Crystal record: Ti4NbWAl6 (C2/m)

This crystal was modelled from Ti2TaAl3 (Cmmm) by replacing 50% of the Ta by W in an ordered pattern, then replacing Ta by Nb.

How was it computed?
We optimised the atoms and lattice with plane-wave r2SCAN in our DFT code, keeping the symmetry. For comparison we relaxed it with the hybrid HSE06 (our DFT code) and PBEsol (our DFT code).

Computing times, on virtual CPUs of a shared AMD EPYC server
Method | k-points | One run
r2SCAN (our DFT code) | 6×6×6 | 85 s on 1 CPU
PBEsol (our DFT code) | 6×6×6 | 40 s on 1 CPU
r2SCAN-L (VASP) | 6×6×6 | not given
r2SCAN+D3(BJ)-ATM (our DFT code) | 6×6×6 | 62 s on 1 CPU
HSE06 (our DFT code) | 6×6×6 | 53 s on 6 CPUs
One run is the wall time to compute the 12-atom cell from scratch, at fixed geometry with those k-points, plus any analysis of its bands, orbitals and charges, which differs between methods.

HSE06 tends to make a metal's bands too wide and its moments too large, so a GGA is often nearer to measurement. The density of states is a broadened average over interpolated bands, and can be 20% or more from the value at the Fermi level itself.

Where are the atoms?
data_Ti4NbWAl6
_symmetry_space_group_name_H-M 'C2/m'
_symmetry_Int_Tables_number 12
_cell_length_a 7.901
_cell_length_b 8.197
_cell_length_c 6.215
_cell_angle_alpha 90
_cell_angle_beta 108.53
_cell_angle_gamma 90
loop_
_atom_site_label
_atom_site_fract_x
_atom_site_fract_y
_atom_site_fract_z
Al1 0.25 0.25 0
Al2 0.0835 0.2495 0.3339
Ti1 0.1647 0 0.6724
Ti2 0.3286 0 0.3285
W1 0 0 0
Nb1 0 0.5 0

What does the calculation predict?
Property | Method and value
Formation energy (eV/atom) | r2SCAN gives −0.376, HSE06 gives −0.370, PBEsol gives −0.335
Volume per atom (Å³) | r2SCAN gives 15.90, HSE06 gives 15.84, PBEsol gives 15.66
Bulk modulus (GPa) | HSE06 gives 140, PBEsol gives 138
Density of states within 0.4 eV of E_F (states/eV per atom) | r2SCAN gives 0.63, HSE06 gives 0.50, PBEsol gives 0.69
Shear modulus (GPa) | HSE06 gives 72

It has no band gap in r2SCAN. It has none in HSE06 either. The machine-learned potential PET-OMat-S disagrees on the shear modulus, giving 46 GPa.

What is known of its stability?
At 0 K, r2SCAN finds no imaginary vibration at the zone centre.